Computed properties of BaHfAu8Sb4 (C2/m)

The starting structure is that of EuAg4Sb2 (R-3m), with Ag replaced by Au and Eu replaced by equal parts of Ba and Hf in one ordered arrangement.

VASP relaxed the cell in PBE, with PBE PAW potentials (Sb, Ba_sv, Hf_pv, Au), a 450 eV cutoff, Gaussian smearing of 0.1 eV. A copy was also relaxed with the machine-learned potential PET-OMAD-S.

Computing times, on virtual CPUs of a shared server
Method | k-points | One run
PBE (VASP) | 6×6×4 | 2.6 min on 12 CPUs
rSCAN (VASP) | 6×6×4 | 5.8 min on 16 CPUs
PET-OMAD-S | n/a | under 1 s on 1 CPU
One run is the wall time to compute the 14-atom cell from scratch, at fixed geometry with those k-points, plus any analysis of its bands, orbitals and charges, which differs between methods.

A machine-learned potential finds that this structure, once disturbed, distorts and gains at least 79 meV per atom. The density of states is a broadened average over interpolated bands, and can be 20% or more from the value at the Fermi level itself.

data_BaHfAu8Sb4
_symmetry_space_group_name_H-M 'C2/m'
_symmetry_Int_Tables_number 12
_cell_length_a 16.051
_cell_length_b 5.337
_cell_length_c 7.553
_cell_angle_alpha 90
_cell_angle_beta 90.13
_cell_angle_gamma 90
loop_
_atom_site_label
_atom_site_fract_x
_atom_site_fract_y
_atom_site_fract_z
Sb1 0.1261 0 0.6831
Sb2 0.4051 0 0.0093
Ba1 0 0.5 0.5
Hf1 0 0 0
Au1 0.6964 0 0.297
Au2 0.2092 0 0.0205
Au3 0.1029 0 0.3079
Au4 0.3055 0 0.3374

Formation energy (eV/atom): PBE gives −0.170, PET-OMAD-S gives −0.157
Volume per atom (Å³): PBE gives 23.11, PET-OMAD-S gives 21.64
Density of states within 0.4 eV of E_F (states/eV per atom): PBE gives 0.42

It has no band gap in PBE.

At 0 K, PET-OMAD-S finds it unstable against strain.